Relaxed structures: Cd2P3I

Films of Cd2P3I with (010) faces were cut to different thicknesses. Each has the bulk's composition, and bare surfaces. The in-plane lattice was held at the bulk's, and all atoms relaxed.

Cd2P3I (C2/c), relaxed in HSE06:
{"group": "C2/c", "cell": {"a": 8.315, "b": 9.356, "c": 7.575, "beta": 99.43}, "sites": [["Cd", "8f", 0.2499, 0.3569, 0.2238], ["I", "4e", 0, 0.3786, 0.75], ["P", "4e", 0, 0.1945, 0.25], ["P", "8f", 0.1101, 0.0448, 0.46]]}

The (010) surface of Cd2P3I (C2/c), 4.6 Å film, relaxed in HSE06:
12
Lattice="7.5749 0.0172 0 -1.3802 8.2007 0 0 0 16.6407" pbc="T T F"
P 6.913 2.043 6.238
I 6.223 6.144 7.018
P 5.504 1.259 7.703
P 0.747 2.811 7.703
Cd 2.878 4.13 7.654
Cd 1.993 8.14 7.654
P 1.717 1.25 8.938
P 4.534 2.819 8.938
Cd 6.665 4.139 8.987
Cd 5.781 8.149 8.987
I 2.436 6.135 9.623
P 3.126 2.035 10.403

The (010) surface of Cd2P3I (C2/c), 4.6 Å film, relaxed in PBEsol:
12
Lattice="7.4716 0.0002 0 -1.3795 8.0916 0 0 0 16.6407" pbc="T T F"
P 6.814 2 6.22
I 6.125 6.046 6.992
P 5.407 1.218 7.684
P 0.75 2.782 7.684
Cd 2.879 4.1 7.65
Cd 1.899 7.992 7.65
P 1.671 1.218 8.957
P 4.486 2.782 8.957
Cd 6.615 4.1 8.99
Cd 5.635 7.992 8.99
I 2.389 6.046 9.649
P 3.079 2 10.421

The (010) surface of Cd2P3I (C2/c), 4.6 Å film, relaxed in r2SCAN:
12
Lattice="7.578 0.0132 0 -1.385 8.202 0 0 0 16.6407" pbc="T T F"
P 6.915 2.04 6.235
I 6.222 6.141 6.999
P 5.497 1.254 7.691
P 0.755 2.813 7.691
Cd 2.897 4.136 7.655
Cd 1.97 8.133 7.655
P 1.708 1.247 8.95
P 4.544 2.819 8.95
Cd 6.686 4.142 8.985
Cd 5.759 8.14 8.985
I 2.433 6.134 9.642
P 3.126 2.033 10.406

The (010) surface of Cd2P3I (C2/c), 9.3 Å film, relaxed in HSE06:
24
Lattice="7.5749 0.0172 0 -1.3802 8.2007 0 0 0 21.2662" pbc="T T F"
P 6.913 2.043 6.281
I 6.223 6.144 6.972
Cd 3.348 0.083 7.443
Cd 2.904 3.987 7.443
P 5.617 1.143 7.761
P 0.634 2.926 7.761
P 1.586 1.229 8.81
P 4.666 2.841 8.81
Cd 6.77 4.362 9.321
I 2.436 6.135 9.333
Cd 5.676 7.925 9.321
P 3.126 2.035 10.175
P 6.223 6.144 11.092
Cd 3.673 0.253 11.945
I 6.913 2.043 11.933
Cd 2.578 3.816 11.945
P 4.683 5.338 12.457
P 0.188 6.932 12.457
P 1.14 5.235 13.505
P 3.732 7.035 13.505
Cd 6.445 4.192 13.823
Cd 6.001 8.095 13.823
I 3.126 2.035 14.294
P 2.436 6.135 14.985

The (010) surface of Cd2P3I (C2/c), 9.3 Å film, relaxed in PBEsol:
24
Lattice="7.4716 0.0002 0 -1.3795 8.0916 0 0 0 21.2662" pbc="T T F"
P 6.814 2 6.275
I 6.125 6.046 7.013
Cd 3.263 0.032 7.473
Cd 2.894 3.968 7.473
P 5.53 1.091 7.757
P 0.627 2.909 7.757
P 1.531 1.195 8.824
P 4.626 2.805 8.824
Cd 6.718 4.294 9.355
I 2.389 6.046 9.425
Cd 5.531 7.798 9.355
P 3.079 2 10.185
P 6.125 6.046 11.082
I 6.814 2 11.841
Cd 3.672 0.248 11.912
Cd 2.485 3.752 11.912
P 4.577 5.241 12.442
P 0.2 6.851 12.442
P 1.105 5.137 13.509
P 3.673 6.955 13.509
Cd 6.309 4.078 13.793
Cd 5.94 8.014 13.793
I 3.079 2 14.253
P 2.389 6.046 14.992

The (010) surface of Cd2P3I (C2/c), 9.3 Å film, relaxed in r2SCAN:
24
Lattice="7.578 0.0132 0 -1.385 8.202 0 0 0 21.2662" pbc="T T F"
P 6.915 2.04 6.281
I 6.222 6.141 6.964
Cd 3.333 0.075 7.445
Cd 2.918 3.992 7.445
P 5.609 1.144 7.754
P 0.643 2.923 7.754
P 1.579 1.22 8.824
P 4.672 2.847 8.824
Cd 6.8 4.362 9.323
Cd 5.644 7.92 9.323
I 2.433 6.134 9.359
P 3.126 2.033 10.184
P 6.222 6.141 11.082
Cd 3.704 0.254 11.943
I 6.915 2.04 11.908
Cd 2.548 3.813 11.943
P 4.676 5.327 12.443
P 0.191 6.941 12.443
P 1.128 5.238 13.512
P 3.739 7.031 13.512
Cd 6.43 4.182 13.821
Cd 6.015 8.1 13.821
I 3.126 2.033 14.302
P 2.433 6.134 14.985

The (010) surface of Cd2P3I (C2/c), 13.9 Å film, relaxed in HSE06:
36
Lattice="7.5749 0.0172 0 -1.3802 8.2007 0 0 0 25.8917" pbc="T T F"
P 6.913 2.043 6.251
I 6.223 6.144 7.022
Cd 3.354 0.108 7.38
Cd 2.898 3.962 7.38
P 5.626 1.14 7.736
P 0.626 2.929 7.736
P 1.588 1.223 8.761
P 4.663 2.846 8.761
I 2.436 6.135 9.322
Cd 6.781 4.321 9.379
Cd 5.665 7.966 9.379
P 3.126 2.035 10.133
P 6.223 6.144 11.123
Cd 3.668 0.107 11.766
I 6.913 2.043 11.765
Cd 2.583 3.963 11.766
P 4.777 5.242 12.507
P 0.094 7.028 12.507
P 0.989 5.233 13.384
P 3.882 7.037 13.384
Cd 7.456 0.115 14.126
I 3.126 2.035 14.127
Cd 6.37 3.971 14.126
P 2.436 6.135 14.769
P 6.913 2.043 15.758
Cd 2.994 4.313 16.513
Cd 1.877 7.958 16.513
I 6.223 6.144 16.57
P 5.376 1.232 17.13
P 0.876 2.838 17.13
P 1.838 1.132 18.156
P 4.413 2.938 18.156
Cd 7.141 0.117 18.512
Cd 6.685 3.97 18.512
I 2.436 6.135 18.869
P 3.126 2.035 19.641

The (010) surface of Cd2P3I (C2/c), 13.9 Å film, relaxed in PBEsol:
36
Lattice="7.4716 0.0002 0 -1.3795 8.0916 0 0 0 25.8917" pbc="T T F"
P 6.814 2 6.271
I 6.125 6.046 7.081
Cd 3.264 0.064 7.429
Cd 2.893 3.936 7.429
P 5.538 1.089 7.759
P 0.619 2.912 7.759
P 1.533 1.189 8.806
P 4.624 2.811 8.806
Cd 6.733 4.252 9.432
I 2.389 6.046 9.412
Cd 5.516 7.84 9.432
P 3.079 2 10.174
P 6.125 6.046 11.124
Cd 3.673 0.107 11.765
I 6.814 2 11.759
Cd 2.484 3.894 11.765
P 4.675 5.135 12.504
P 0.102 6.957 12.504
P 0.939 5.135 13.388
P 3.838 6.957 13.388
Cd 7.409 0.107 14.127
I 3.079 2 14.132
Cd 6.22 3.894 14.127
P 2.389 6.046 14.767
P 6.814 2 15.718
Cd 2.997 4.252 16.46
I 6.125 6.046 16.479
Cd 1.78 7.84 16.46
P 5.269 1.19 17.086
P 0.888 2.811 17.086
P 1.802 1.089 18.133
P 4.355 2.912 18.133
Cd 7 0.064 18.462
Cd 6.629 3.936 18.462
I 2.389 6.046 18.811
P 3.079 2 19.62

The (010) surface of Cd2P3I (C2/c), 13.9 Å film, relaxed in r2SCAN:
36
Lattice="7.578 0.0132 0 -1.385 8.202 0 0 0 25.8917" pbc="T T F"
P 6.915 2.04 6.249
I 6.222 6.141 7.014
Cd 3.339 0.098 7.38
Cd 2.912 3.968 7.38
P 5.619 1.139 7.727
P 0.633 2.928 7.727
P 1.583 1.216 8.772
P 4.669 2.85 8.772
I 2.433 6.134 9.342
Cd 6.806 4.32 9.38
Cd 5.639 7.962 9.38
P 3.126 2.033 10.141
P 6.222 6.141 11.116
Cd 3.695 0.107 11.765
I 6.915 2.04 11.759
Cd 2.557 3.96 11.765
P 4.768 5.237 12.498
P 0.099 7.032 12.498
P 0.979 5.23 13.393
P 3.888 7.039 13.393
Cd 7.484 0.113 14.127
I 3.126 2.033 14.133
Cd 6.346 3.967 14.127
P 2.433 6.134 14.775
P 6.915 2.04 15.75
Cd 3.017 4.313 16.512
Cd 1.85 7.956 16.512
I 6.222 6.141 16.55
P 5.372 1.223 17.12
P 0.88 2.844 17.12
P 1.83 1.132 18.164
P 4.422 2.934 18.164
Cd 7.128 0.105 18.511
Cd 6.701 3.975 18.511
I 2.433 6.134 18.878
P 3.126 2.033 19.643
